Relaxed structures: MgGa2Se2Te2

In MgGa2Se2Te2, a fraction x of the Se atoms was replaced by S. Every composition used one cell of 7 atoms with 2 of these sites, and the atoms and the lattice relaxed.

MgGa2Se2Te2 (P1), relaxed in PBEsol (VASP):
7
Lattice="5.8947 -0.0052 0.0094 -0.0177 5.9571 -0.0135 -2.8665 -2.8367 5.6235" pbc="T T T"
Mg 5.864 5.936 0.01
Se 1.624 4.621 1.484
Te 4.284 1.663 1.593
Ga 0.154 3.189 2.801
Te -1.423 -1.082 4.037
Se 1.521 1.635 4.096
Ga 0.077 0.387 5.605

MgGa2SeSTe2 (P1), relaxed in PBEsol (VASP):
7
Lattice="5.8068 0.0215 0.0331 0.0096 5.9611 0.0011 -2.8139 -2.8378 5.5249" pbc="T T T"
Mg 0.042 5.91 0.066
S 1.576 4.551 1.423
Te 4.245 1.718 1.605
Ga 0.213 3.236 2.745
Te -1.411 -1.07 3.968
Se 1.539 1.67 4.06
Ga 0.063 0.426 5.535

MgGa2S2Te2 (P1), relaxed in PBEsol (VASP):
7
Lattice="5.7466 -0.0314 0.0278 -0.0439 5.9288 0.0461 -2.764 -2.7541 5.4341" pbc="T T T"
Mg -0.053 5.85 0.099
S 1.537 4.514 1.416
Te 4.169 1.66 1.596
Ga 0.206 3.195 2.759
Te -1.359 -1.035 3.881
S 1.446 1.77 4.084
Ga 0.093 0.49 5.435
